Relaxed structures: TiRh3

A uniaxial stress strained TiRh3 along [001]. Positive strain is tensile. The atoms and the rest of the lattice relaxed, so that the only stress is the imposed one.

TiRh3 (Pm-3m), relaxed in optB88-vdW (VASP):
{"group": "Pm-3m", "cell": {"a": 3.844}, "sites": [["Rh", "3c", 0, 0.5, 0.5], ["Ti", "1a", 0, 0, 0]]}

TiRh3 (Pm-3m), relaxed in rSCAN (VASP):
{"group": "Pm-3m", "cell": {"a": 3.823}, "sites": [["Rh", "3c", 0, 0.5, 0.5], ["Ti", "1a", 0, 0, 0]]}

TiRh3 (Pm-3m), relaxed in rMS-RPBEl (VASP):
{"group": "Pm-3m", "cell": {"a": 3.825}, "sites": [["Rh", "3c", 0, 0.5, 0.5], ["Ti", "1a", 0, 0, 0]]}

TiRh3 (Pm-3m), -3% uniaxial strain along [001], relaxed in r2SCAN (our DFT code):
{"group": "P4/mmm", "cell": {"a": 3.861, "c": 3.706}, "sites": [["Rh", "1c", 0.5, 0.5, 0], ["Rh", "2e", 0, 0.5, 0.5], ["Ti", "1a", 0, 0, 0]]}

TiRh3 (Pm-3m), -3% uniaxial strain along [001], relaxed in PBEsol (our DFT code):
{"group": "P4/mmm", "cell": {"a": 3.84, "c": 3.686}, "sites": [["Rh", "1c", 0.5, 0.5, 0], ["Rh", "2e", 0, 0.5, 0.5], ["Ti", "1a", 0, 0, 0]]}

TiRh3 (Pm-3m), -3% uniaxial strain along [001], relaxed in optB88-vdW (VASP):
{"group": "P4/mmm", "cell": {"a": 3.885, "c": 3.729}, "sites": [["Rh", "1c", 0.5, 0.5, 0], ["Rh", "2e", 0, 0.5, 0.5], ["Ti", "1a", 0, 0, 0]]}

TiRh3 (Pm-3m), -3% uniaxial strain along [001], relaxed in rSCAN (VASP):
{"group": "P4/mmm", "cell": {"a": 3.863, "c": 3.708}, "sites": [["Rh", "1c", 0.5, 0.5, 0], ["Rh", "2e", 0, 0.5, 0.5], ["Ti", "1a", 0, 0, 0]]}

TiRh3 (Pm-3m), -3% uniaxial strain along [001], relaxed in rMS-RPBEl (VASP):
{"group": "P4/mmm", "cell": {"a": 3.866, "c": 3.71}, "sites": [["Rh", "1c", 0.5, 0.5, 0], ["Rh", "2e", 0, 0.5, 0.5], ["Ti", "1a", 0, 0, 0]]}

TiRh3 (Pm-3m), -3% uniaxial strain along [001], relaxed in HSE06 (our DFT code):
{"group": "P4/mmm", "cell": {"a": 3.841, "c": 3.689}, "sites": [["Rh", "1c", 0.5, 0.5, 0], ["Rh", "2e", 0, 0.5, 0.5], ["Ti", "1a", 0, 0, 0]]}

TiRh3 (Pm-3m), -1.5% uniaxial strain along [001], relaxed in r2SCAN (our DFT code):
{"group": "P4/mmm", "cell": {"a": 3.84, "c": 3.763}, "sites": [["Rh", "1c", 0.5, 0.5, 0], ["Rh", "2e", 0, 0.5, 0.5], ["Ti", "1a", 0, 0, 0]]}

TiRh3 (Pm-3m), -1.5% uniaxial strain along [001], relaxed in PBEsol (our DFT code):
{"group": "P4/mmm", "cell": {"a": 3.819, "c": 3.743}, "sites": [["Rh", "1c", 0.5, 0.5, 0], ["Rh", "2e", 0, 0.5, 0.5], ["Ti", "1a", 0, 0, 0]]}

TiRh3 (Pm-3m), -1.5% uniaxial strain along [001], relaxed in optB88-vdW (VASP):
{"group": "P4/mmm", "cell": {"a": 3.864, "c": 3.787}, "sites": [["Rh", "1c", 0.5, 0.5, 0], ["Rh", "2e", 0, 0.5, 0.5], ["Ti", "1a", 0, 0, 0]]}

TiRh3 (Pm-3m), -1.5% uniaxial strain along [001], relaxed in rSCAN (VASP):
{"group": "P4/mmm", "cell": {"a": 3.842, "c": 3.765}, "sites": [["Rh", "1c", 0.5, 0.5, 0], ["Rh", "2e", 0, 0.5, 0.5], ["Ti", "1a", 0, 0, 0]]}

TiRh3 (Pm-3m), -1.5% uniaxial strain along [001], relaxed in rMS-RPBEl (VASP):
{"group": "P4/mmm", "cell": {"a": 3.845, "c": 3.768}, "sites": [["Rh", "1c", 0.5, 0.5, 0], ["Rh", "2e", 0, 0.5, 0.5], ["Ti", "1a", 0, 0, 0]]}

TiRh3 (Pm-3m), -1.5% uniaxial strain along [001], relaxed in HSE06 (our DFT code):
{"group": "P4/mmm", "cell": {"a": 3.821, "c": 3.746}, "sites": [["Rh", "1c", 0.5, 0.5, 0], ["Rh", "2e", 0, 0.5, 0.5], ["Ti", "1a", 0, 0, 0]]}

TiRh3 (Pm-3m), +1.5% uniaxial strain along [001], relaxed in r2SCAN (our DFT code):
{"group": "P4/mmm", "cell": {"a": 3.802, "c": 3.878}, "sites": [["Rh", "1c", 0.5, 0.5, 0], ["Rh", "2e", 0, 0.5, 0.5], ["Ti", "1a", 0, 0, 0]]}

TiRh3 (Pm-3m), +1.5% uniaxial strain along [001], relaxed in PBEsol (our DFT code):
{"group": "P4/mmm", "cell": {"a": 3.781, "c": 3.857}, "sites": [["Rh", "1c", 0.5, 0.5, 0], ["Rh", "2e", 0, 0.5, 0.5], ["Ti", "1a", 0, 0, 0]]}

TiRh3 (Pm-3m), +1.5% uniaxial strain along [001], relaxed in optB88-vdW (VASP):
{"group": "P4/mmm", "cell": {"a": 3.826, "c": 3.902}, "sites": [["Rh", "1c", 0.5, 0.5, 0], ["Rh", "2e", 0, 0.5, 0.5], ["Ti", "1a", 0, 0, 0]]}

TiRh3 (Pm-3m), +1.5% uniaxial strain along [001], relaxed in rSCAN (VASP):
{"group": "P4/mmm", "cell": {"a": 3.805, "c": 3.88}, "sites": [["Rh", "1c", 0.5, 0.5, 0], ["Rh", "2e", 0, 0.5, 0.5], ["Ti", "1a", 0, 0, 0]]}

TiRh3 (Pm-3m), +1.5% uniaxial strain along [001], relaxed in rMS-RPBEl (VASP):
{"group": "P4/mmm", "cell": {"a": 3.807, "c": 3.883}, "sites": [["Rh", "1c", 0.5, 0.5, 0], ["Rh", "2e", 0, 0.5, 0.5], ["Ti", "1a", 0, 0, 0]]}

TiRh3 (Pm-3m), +1.5% uniaxial strain along [001], relaxed in HSE06 (our DFT code):
{"group": "P4/mmm", "cell": {"a": 3.786, "c": 3.86}, "sites": [["Rh", "1c", 0.5, 0.5, 0], ["Rh", "2e", 0, 0.5, 0.5], ["Ti", "1a", 0, 0, 0]]}

TiRh3 (Pm-3m), +3% uniaxial strain along [001], relaxed in r2SCAN (our DFT code):
{"group": "P4/mmm", "cell": {"a": 3.785, "c": 3.935}, "sites": [["Rh", "1c", 0.5, 0.5, 0], ["Rh", "2e", 0, 0.5, 0.5], ["Ti", "1a", 0, 0, 0]]}

TiRh3 (Pm-3m), +3% uniaxial strain along [001], relaxed in PBEsol (our DFT code):
{"group": "P4/mmm", "cell": {"a": 3.764, "c": 3.914}, "sites": [["Rh", "1c", 0.5, 0.5, 0], ["Rh", "2e", 0, 0.5, 0.5], ["Ti", "1a", 0, 0, 0]]}

TiRh3 (Pm-3m), +3% uniaxial strain along [001], relaxed in optB88-vdW (VASP):
{"group": "P4/mmm", "cell": {"a": 3.809, "c": 3.96}, "sites": [["Rh", "1c", 0.5, 0.5, 0], ["Rh", "2e", 0, 0.5, 0.5], ["Ti", "1a", 0, 0, 0]]}

TiRh3 (Pm-3m), +3% uniaxial strain along [001], relaxed in rSCAN (VASP):
{"group": "P4/mmm", "cell": {"a": 3.787, "c": 3.937}, "sites": [["Rh", "1c", 0.5, 0.5, 0], ["Rh", "2e", 0, 0.5, 0.5], ["Ti", "1a", 0, 0, 0]]}

TiRh3 (Pm-3m), +3% uniaxial strain along [001], relaxed in rMS-RPBEl (VASP):
{"group": "P4/mmm", "cell": {"a": 3.789, "c": 3.94}, "sites": [["Rh", "1c", 0.5, 0.5, 0], ["Rh", "2e", 0, 0.5, 0.5], ["Ti", "1a", 0, 0, 0]]}

TiRh3 (Pm-3m), +3% uniaxial strain along [001], relaxed in HSE06 (our DFT code):
{"group": "P4/mmm", "cell": {"a": 3.77, "c": 3.917}, "sites": [["Rh", "1c", 0.5, 0.5, 0], ["Rh", "2e", 0, 0.5, 0.5], ["Ti", "1a", 0, 0, 0]]}

TiRh3 (Pm-3m), +3% uniaxial strain along [001], other dimensions held, relaxed in r2SCAN (our DFT code):
{"group": "P4/mmm", "cell": {"a": 3.82, "c": 3.935}, "sites": [["Rh", "1c", 0.5, 0.5, 0], ["Rh", "2e", 0, 0.5, 0.5], ["Ti", "1a", 0, 0, 0]]}

TiRh3 (Pm-3m), +3% uniaxial strain along [001], other dimensions held, relaxed in PBEsol (our DFT code):
{"group": "P4/mmm", "cell": {"a": 3.8, "c": 3.914}, "sites": [["Rh", "1c", 0.5, 0.5, 0], ["Rh", "2e", 0, 0.5, 0.5], ["Ti", "1a", 0, 0, 0]]}

TiRh3 (Pm-3m), +3% uniaxial strain along [001], other dimensions held, relaxed in optB88-vdW (VASP):
{"group": "P4/mmm", "cell": {"a": 3.844, "c": 3.96}, "sites": [["Rh", "1c", 0.5, 0.5, 0], ["Rh", "2e", 0, 0.5, 0.5], ["Ti", "1a", 0, 0, 0]]}

TiRh3 (Pm-3m), +3% uniaxial strain along [001], other dimensions held, relaxed in rSCAN (VASP):
{"group": "P4/mmm", "cell": {"a": 3.823, "c": 3.937}, "sites": [["Rh", "1c", 0.5, 0.5, 0], ["Rh", "2e", 0, 0.5, 0.5], ["Ti", "1a", 0, 0, 0]]}

TiRh3 (Pm-3m), +3% uniaxial strain along [001], other dimensions held, relaxed in rMS-RPBEl (VASP):
{"group": "P4/mmm", "cell": {"a": 3.825, "c": 3.94}, "sites": [["Rh", "1c", 0.5, 0.5, 0], ["Rh", "2e", 0, 0.5, 0.5], ["Ti", "1a", 0, 0, 0]]}

TiRh3 (Pm-3m), +3% uniaxial strain along [001], other dimensions held, relaxed in HSE06 (our DFT code):
{"group": "P4/mmm", "cell": {"a": 3.803, "c": 3.917}, "sites": [["Rh", "1c", 0.5, 0.5, 0], ["Rh", "2e", 0, 0.5, 0.5], ["Ti", "1a", 0, 0, 0]]}
